Relaxed structures: LiLa2MoO6

One point defect at a time was put into LiLa2MoO6: O vacancy (site 3 of 3); La vacancy. The perfect cell has 40 atoms. Its lattice was held, and the atoms relaxed.

LiLa2MoO6 (P21/c), spin-polarized, relaxed in HSE06:
{"group": "P2_1/c", "cell": {"a": 5.59, "b": 5.696, "c": 9.646, "beta": 125.36}, "sites": [["La", "4e", 0.2577, 0.5583, 0.2501], ["Li", "2a", 0, 0, 0], ["Mo", "2d", 0.5, 0, 0.5], ["O", "4e", 0.168, 0.5229, 0.7589], ["O", "4e", 0.2565, 0.1829, 0.5409], ["O", "4e", 0.364, 0.7156, 0.5528]]}

LiLa2MoO6 (P21/c), spin-polarized, relaxed in PBEsol:
{"group": "P2_1/c", "cell": {"a": 5.547, "b": 5.662, "c": 9.561, "beta": 125.25}, "sites": [["La", "4e", 0.2393, 0.0568, 0.7494], ["Li", "2a", 0, 0, 0], ["Mo", "2d", 0.5, 0, 0.5], ["O", "4e", 0.1694, 0.191, 0.4576], ["O", "4e", 0.2589, 0.7157, 0.4505], ["O", "4e", 0.3448, 0.0185, 0.2574]]}

LiLa2MoO6 (P21/c), spin-polarized, relaxed in r2SCAN:
{"group": "P2_1/c", "cell": {"a": 5.611, "b": 5.661, "c": 9.675, "beta": 125.42}, "sites": [["La", "4e", 0.2416, 0.0543, 0.7494], ["Li", "2a", 0, 0, 0], ["Mo", "2d", 0.5, 0, 0.5], ["O", "4e", 0.1724, 0.1894, 0.459], ["O", "4e", 0.2571, 0.7168, 0.4499], ["O", "4e", 0.3452, 0.0159, 0.2582]]}

A neutral O vacancy (site 3 of 3) in LiLa2MoO6 (P21/c), 40-atom cell, spin-polarized, relaxed in PBEsol:
39
Lattice="5.5468 5.6623 -0.0022 -5.5468 5.6623 0.0022 -5.5149 0 7.8105" pbc="T T T"
Mo -2.759 2.841 0.02
Li -0.006 5.638 0.006
O -1.17 1.75 0.35
O 3.844 4.469 0.343
O -1.144 7.409 0.29
O -1.704 4.433 0.416
O -3.304 2.713 1.896
O -3.228 8.365 1.916
La -0.101 8.833 1.921
La 0.009 3.104 1.972
O 0.477 5.511 2.035
O -5.053 5.607 2.026
La -2.68 5.999 1.972
La 2.823 5.976 1.952
O -1.045 7.259 3.511
O -1.08 1.631 3.584
O -1.576 10.235 3.566
Li -2.824 2.88 3.747
O -1.607 4.555 3.658
Mo 0.009 5.649 3.927
Mo -5.53 5.671 3.914
Li -2.744 8.486 3.906
O -3.931 1.08 4.246
O -4.43 4.061 4.308
O -3.94 6.78 4.264
O -4.464 9.698 4.314
La -8.36 5.304 5.841
O -6.007 5.754 5.802
O -0.468 5.769 5.807
La -5.462 2.525 5.852
La -2.825 5.398 5.876
La -5.416 8.147 5.899
O -2.268 8.569 5.918
O -4.332 3.944 7.43
O -9.324 6.887 7.356
O -3.819 6.887 7.421
O -4.342 9.581 7.48
Mo -2.732 2.834 7.759
Li 0.024 5.666 7.795

A neutral O vacancy (site 3 of 3) in LiLa2MoO6 (P21/c), 40-atom cell, spin-polarized, relaxed in r2SCAN:
39
Lattice="5.6107 5.6613 -0.0111 -5.6107 5.6613 0.0111 -5.5911 0 7.8954" pbc="T T T"
Mo -2.786 2.843 0.031
Li -0.002 5.637 0.008
O -1.159 7.401 0.282
O -1.198 1.758 0.353
O -1.716 4.418 0.424
O 3.9 4.481 0.351
O -3.349 2.733 1.91
O -3.264 8.351 1.936
La -0.111 8.811 1.936
La 0.046 3.076 1.99
La -2.736 5.989 1.99
La 2.844 5.953 1.972
O 0.483 5.517 2.065
O -5.126 5.624 2.074
O -1.072 7.248 3.54
O -1.105 1.622 3.614
O -1.592 10.229 3.611
O -1.623 4.56 3.708
Li -2.866 2.895 3.766
Li -2.785 8.483 3.942
Mo -0.004 5.645 3.964
Mo -5.604 5.664 3.967
O -3.998 1.073 4.291
O -4.008 6.777 4.309
O -4.479 4.069 4.363
O -4.514 9.7 4.371
La -5.536 2.541 5.927
La -8.471 5.316 5.918
La -2.853 5.431 5.941
O -6.085 5.731 5.854
O -0.474 5.754 5.857
La -5.506 8.165 5.963
O -2.306 8.547 5.996
O -4.376 3.955 7.507
O -9.459 6.874 7.459
O -3.883 6.904 7.501
O -4.391 9.572 7.558
Mo -2.759 2.84 7.809
Li 0.012 5.666 7.867

A neutral La vacancy in LiLa2MoO6 (P21/c), 40-atom cell, spin-polarized, relaxed in HSE06:
39
Lattice="5.59 5.6958 -0.0152 -5.59 5.6958 0.0152 -5.5761 0 7.8817" pbc="T T T"
Mo 2.707 2.869 0.011
Li -0.022 5.536 0.031
Mo -2.683 2.908 0.102
O -1.294 1.787 0.245
O 3.831 4.488 0.32
O -1.896 4.56 0.3
O -1.228 7.495 0.282
O -3.09 8.451 1.824
O -3.249 2.724 1.873
O -5.114 5.49 2.024
La 2.885 5.954 1.966
La -0.103 8.814 1.956
O 0.465 5.633 2.102
La -2.837 6.035 2.051
O -1.028 7.29 3.589
O -1.614 10.218 3.553
O -1.614 4.714 3.705
O -6.76 7.11 3.696
Li -2.711 2.843 3.943
Mo 0.019 5.546 3.853
Mo -5.605 5.73 3.925
Li -2.797 8.553 3.932
O -4.05 1.061 4.277
O -4.556 4.095 4.281
O -3.974 6.789 4.277
O -4.531 9.857 4.413
La -5.579 2.547 5.797
O -0.452 5.891 5.786
La -8.363 5.437 5.869
La -2.793 5.45 5.915
O -6.012 5.755 5.902
O -2.244 2.995 6.022
O -2.332 8.731 6.028
La -5.481 8.153 6.052
O -4.252 3.977 7.421
O -9.399 6.995 7.525
O -3.801 6.975 7.548
O -4.366 9.578 7.558
Li -5.565 11.322 7.852

A neutral La vacancy in LiLa2MoO6 (P21/c), 40-atom cell, spin-polarized, relaxed in PBEsol:
39
Lattice="5.5468 5.6623 -0.0022 -5.5468 5.6623 0.0022 -5.5149 0 7.8105" pbc="T T T"
Mo 2.694 2.859 0.039
Li -0.01 5.538 0.041
Mo -2.677 2.879 0.06
O -1.273 1.734 0.232
O 3.814 4.468 0.327
O -1.861 4.552 0.271
O -1.205 7.408 0.262
O -3.228 2.728 1.877
O -3.041 8.385 1.859
La -0.087 8.725 1.935
O -5.088 5.459 2.003
La -2.785 5.969 2.001
La 2.865 5.956 1.961
O 0.467 5.639 2.055
O -1.571 10.165 3.539
O -6.7 7.096 3.645
O -1.028 7.254 3.583
O -1.61 4.663 3.678
Mo 0.028 5.528 3.831
Li -2.695 2.839 3.894
Mo -5.553 5.68 3.885
Li -2.766 8.497 3.899
O -3.986 1.08 4.236
O -4.48 4.056 4.244
O -3.95 6.747 4.227
O -4.441 9.789 4.363
La -5.498 2.532 5.781
La -8.309 5.423 5.831
O -5.932 5.701 5.825
O -0.424 5.834 5.764
La -2.762 5.406 5.868
O -2.3 8.665 5.938
O -2.225 2.956 5.951
La -5.44 8.13 5.961
O -4.231 3.97 7.363
O -9.353 6.931 7.467
O -3.796 6.923 7.484
O -4.337 9.541 7.484
Li -5.509 11.298 7.792

A neutral La vacancy in LiLa2MoO6 (P21/c), 40-atom cell, spin-polarized, relaxed in r2SCAN:
39
Lattice="5.6107 5.6613 -0.0111 -5.6107 5.6613 0.0111 -5.5911 0 7.8954" pbc="T T T"
Mo 2.716 2.851 0.031
Li -0.016 5.544 0.036
Mo -2.696 2.882 0.083
O -1.308 1.724 0.233
O -1.872 4.535 0.278
O 3.867 4.451 0.308
O -1.242 7.416 0.277
O -3.248 2.736 1.885
O -3.096 8.402 1.856
O -5.147 5.452 2.016
La -2.857 5.95 2.047
La 2.894 5.901 1.98
La -0.087 8.714 1.966
O 0.455 5.649 2.087
O -1.051 7.242 3.626
O -1.601 10.144 3.572
O -1.611 4.644 3.718
O -6.793 7.087 3.694
Mo 0.018 5.512 3.86
Mo -5.622 5.701 3.928
Li -2.809 8.493 3.942
Li -2.742 2.825 3.951
O -4.058 1.085 4.274
O -4.54 4.068 4.283
O -3.987 6.764 4.282
O -4.501 9.79 4.387
La -5.582 2.557 5.823
O -0.424 5.825 5.804
La -8.391 5.438 5.877
La -2.793 5.443 5.929
O -6.016 5.711 5.907
O -2.277 2.943 6.023
La -5.516 8.144 6.043
O -2.341 8.653 6.023
O -4.263 3.981 7.454
O -9.462 6.938 7.557
O -3.847 6.933 7.576
O -4.368 9.546 7.563
Li -5.576 11.284 7.881
